Crystal record: Ba4Mg3Zn (P4/mmm)

The starting structure is a calculated one from the Alexandria database (agm005949467).

Method
We optimised the atoms and lattice with plane-wave r2SCAN in our DFT code, keeping the symmetry. For comparison we relaxed it with the hybrid HSE06 (our DFT code), PBEsol (VASP) and the machine-learned potential PET-MAD-S 1.6.

Computing times, on virtual CPUs of a shared AMD EPYC server
Method | k-points | One run
r2SCAN (our DFT code) | 9×9×2 | 63 s on 1 CPU
r2SCAN (VASP) | 9×9×2 | not given
PBEsol (VASP) | 9×9×2 | not given
r2SCAN+SOC (our DFT code) | 9×9×2 | 48 s on 2 CPUs
TM (VASP) | 9×9×2 | not given
HSE06 (our DFT code) | 7×7×2 | 44 s on 4 CPUs
PET-MAD-S 1.6 | n/a | under 1 s on 1 CPU
One run is the wall time to compute the 8-atom cell from scratch, at fixed geometry with those k-points, plus any analysis of its bands, orbitals and charges, which differs between methods.

HSE06 tends to make a metal's bands too wide and its moments too large, so a GGA is often nearer to measurement. The density of states is a broadened average over interpolated bands, and can be 20% or more from the value at the Fermi level itself. The k-mesh alone can make changes of about 3% in the density of states, so its trend here is hardly resolved.

Properties
Property | r2SCAN | HSE06 | PBEsol | PET-MAD-S 1.6
Formation energy (eV/atom) | −0.076 | −0.077 | −0.083 | −0.096
Volume per atom (Å³) | 39.67 | 40.30 | 37.08 | 39.56
Bulk modulus (GPa) | n/a | 17 | n/a | 18
Density of states at E_F (states/eV per atom) | 0.81 | 0.79 | 0.83 | n/a
Shear modulus (GPa) | n/a | 13 | n/a | 12
Debye temperature from elasticity (K) | n/a | 182 | n/a | 175
Highest phonon at Γ (cm⁻¹) | n/a | 155 | n/a | 153

It has no band gap in r2SCAN. It has none in HSE06 either.

Stability
At 0 K, LDA in our DFT code finds no imaginary vibration at the zone centre.

Structure
Tetragonal, P4/mmm (No. 123), with a = 4.249 Å, c = 17.582 Å
Mg 1c (1/2, 1/2, 0), 2h (1/2, 1/2, 0.2568)
Zn 1d (1/2, 1/2, 1/2)
Ba 2g (0, 0, 0.1282), 2g (0, 0, 0.3894)